Relaxed structures: FePd

Films of FePd with (110) faces were cut to different thicknesses. Each has the bulk's composition, and bare surfaces. Indices refer to the conventional cell of the ordered crystal (P4/mmm). On the cubic axes of the simpler crystal in which Fe and Pd aren't told apart, (110) is of the type {100}. The in-plane lattice was held at the bulk's, and all atoms relaxed.

The (110) surface of FePd (P4/mmm), 3.8 Å film, spin-polarized, relaxed in PBE (VASP):
4
Lattice="3.7696 0 0 0 3.8311 0 0 0 14.9155" pbc="T T F"
Pd 1.885 0 6.48
Fe 0 1.916 6.662
Fe 0 0 8.253
Pd 1.885 1.916 8.435

The (110) surface of FePd (P4/mmm), 7.7 Å film, spin-polarized, relaxed in PBE (VASP):
8
Lattice="3.7696 0 0 0 3.8311 0 0 0 18.7466" pbc="T T F"
Pd 1.885 0 6.466
Fe 0 1.916 6.662
Fe 0 0 8.378
Pd 1.885 1.916 8.411
Pd 1.885 0 10.335
Fe 0 1.916 10.369
Fe 0 0 12.084
Pd 1.885 1.916 12.281

The (110) surface of FePd (P4/mmm), 11.5 Å film, spin-polarized, relaxed in PBE (VASP):
12
Lattice="3.7696 0 0 0 3.8311 0 0 0 22.5776" pbc="T T F"
Pd 1.885 0 6.464
Fe 0 1.916 6.666
Fe 0 0 8.38
Pd 1.885 1.916 8.409
Pd 1.885 0 10.329
Fe 0 1.916 10.337
Fe 0 0 12.24
Pd 1.885 1.916 12.249
Pd 1.885 0 14.169
Fe 0 1.916 14.198
Fe 0 0 15.912
Pd 1.885 1.916 16.113

The (110) surface of FePd (P4/mmm), 15.3 Å film, spin-polarized, relaxed in PBE (VASP):
16
Lattice="3.7696 0 0 0 3.8311 0 0 0 26.4087" pbc="T T F"
Pd 1.885 0 6.479
Fe 0 1.916 6.679
Fe 0 0 8.388
Pd 1.885 1.916 8.419
Pd 1.885 0 10.331
Fe 0 1.916 10.346
Pd 1.885 1.916 12.247
Fe 0 0 12.253
Pd 1.885 0 14.162
Fe 0 1.916 14.156
Fe 0 0 16.063
Pd 1.885 1.916 16.078
Pd 1.885 0 17.99
Fe 0 1.916 18.021
Fe 0 0 19.729
Pd 1.885 1.916 19.929
